Relaxed structures: HfTa4Si3

Films of HfTa4Si3 were cut with (100) or (101) faces. Each has the bulk's composition, and bare surfaces. Indices refer to the conventional cell of the ordered crystal (I4/mcm). The in-plane lattice was held at the bulk's, and all atoms relaxed.

The (100) surface of HfTa4Si3 (I4/mcm), 10.0 Å film, relaxed in r2SCAN:
32
Lattice="10.0791 0 0 0 5.0769 0 0 0 22.3758" pbc="T T F"
Ta 4.429 0 6.659
Ta 5.65 2.538 6.659
Si 1.934 0 7.071
Si 8.145 2.538 7.071
Ta 7.128 0 7.831
Ta 2.952 2.538 7.831
Hf 0 1.269 8.478
Hf 0 3.808 8.478
Si 5.04 1.269 8.796
Si 5.04 3.808 8.796
Ta 2.917 0 9.564
Ta 7.162 2.538 9.564
Si 8.407 0 10.215
Si 1.672 2.538 10.215
Ta 5.808 0 10.945
Ta 4.271 2.538 10.945
Ta 0.768 0 11.431
Ta 9.311 2.538 11.431
Si 3.367 0 12.161
Si 6.712 2.538 12.161
Ta 7.957 0 12.811
Ta 2.122 2.538 12.811
Si 0 1.269 13.58
Si 0 3.808 13.58
Hf 5.04 1.269 13.898
Hf 5.04 3.808 13.898
Ta 2.088 0 14.545
Ta 7.991 2.538 14.545
Si 6.973 0 15.305
Si 3.106 2.538 15.305
Ta 9.468 0 15.716
Ta 0.611 2.538 15.716

The (100) surface of HfTa4Si3 (I4/mcm), 10.0 Å film, relaxed in PBEsol:
32
Lattice="10.0362 0 0 0 5.0509 0 0 0 22.3758" pbc="T T F"
Ta 4.433 0 6.663
Ta 5.603 2.525 6.663
Si 1.936 0 7.091
Si 8.1 2.525 7.091
Ta 7.108 0 7.844
Ta 2.929 2.525 7.844
Hf 0 1.263 8.492
Hf 0 3.788 8.492
Si 5.018 1.263 8.805
Si 5.018 3.788 8.805
Ta 2.901 0 9.572
Ta 7.136 2.525 9.572
Si 8.369 0 10.222
Si 1.667 2.525 10.222
Ta 5.783 0 10.953
Ta 4.254 2.525 10.953
Ta 0.765 0 11.423
Ta 9.272 2.525 11.423
Si 3.351 0 12.154
Si 6.686 2.525 12.154
Ta 7.919 0 12.804
Ta 2.118 2.525 12.804
Si 0 1.263 13.571
Si 0 3.788 13.571
Hf 5.018 1.263 13.884
Hf 5.018 3.788 13.884
Ta 2.09 0 14.532
Ta 7.947 2.525 14.532
Si 6.954 0 15.285
Si 3.082 2.525 15.285
Ta 9.451 0 15.712
Ta 0.585 2.525 15.712
